Relaxed structures: K4CdP2

In K4CdP2, every Cd atom was replaced by Be, Cu, Sn or Hg. Each began in the structure of K4CdP2, and the atoms and the lattice relaxed within its symmetry.

K4CdP2 (R-3m), relaxed in revTPSS (VASP):
{"group": "R-3m", "cell": {"a": 5.716, "c": 27.262}, "sites": [["Cd", "3a", 0, 0, 0], ["K", "6c", 0, 0, 0.208], ["K", "6c", 0, 0, 0.3921], ["P", "6c", 0, 0, 0.0884]]}

K4SnP2 (R-3m), unstable to distortion according to a learned potential, relaxed in revTPSS (VASP):
{"group": "R-3m", "cell": {"a": 5.744, "c": 27.382}, "sites": [["K", "6c", 0, 0, 0.2126], ["K", "6c", 0, 0, 0.3945], ["P", "6c", 0, 0, 0.0913], ["Sn", "3a", 0, 0, 0]]}

K4CuP2 (R-3m), held on the lattice of K4CdP2, spin-polarized, relaxed in PBEsol (VASP):
{"group": "R-3m", "cell": {"a": 5.631, "c": 26.884}, "sites": [["Cu", "3a", 0, 0, 0], ["K", "6c", 0, 0, 0.2078], ["K", "6c", 0, 0, 0.3774], ["P", "6c", 0, 0, 0.0805]]}
